Relaxed structures: CrRh3

In CrRh3, every Rh atom was replaced by Ni, Cu or Pt. Each began in the structure of CrRh3, and the atoms and the lattice relaxed within its symmetry.

CrRh3 (Pmmn), relaxed in PBEsol (VASP):
{"group": "Pmmn", "origin": 2, "cell": {"a": 4.198, "b": 5.322, "c": 4.629}, "sites": [["Cr", "2a", 0.25, 0.25, 0.1695], ["Rh", "2b", 0.25, 0.75, 0.1582], ["Rh", "4e", 0.25, 0.0011, 0.6704]]}

CrNi3 (Pmmn), spin-polarized, relaxed in PBEsol (VASP):
{"group": "Pmmn", "origin": 2, "cell": {"a": 4.03, "b": 4.843, "c": 4.282}, "sites": [["Cr", "2a", 0.25, 0.25, 0.1583], ["Ni", "2b", 0.25, 0.75, 0.1585], ["Ni", "4e", 0.25, 0.5002, 0.6625]]}

CrCu3 (Pmmn), held on the lattice of CrRh3, spin-polarized, relaxed in PBEsol (VASP):
{"group": "Pmmn", "origin": 2, "cell": {"a": 4.198, "b": 5.322, "c": 4.629}, "sites": [["Cr", "2a", 0.25, 0.25, 0.1563], ["Cu", "2b", 0.25, 0.75, 0.1795], ["Cu", "4e", 0.25, 0.501, 0.6622]]}
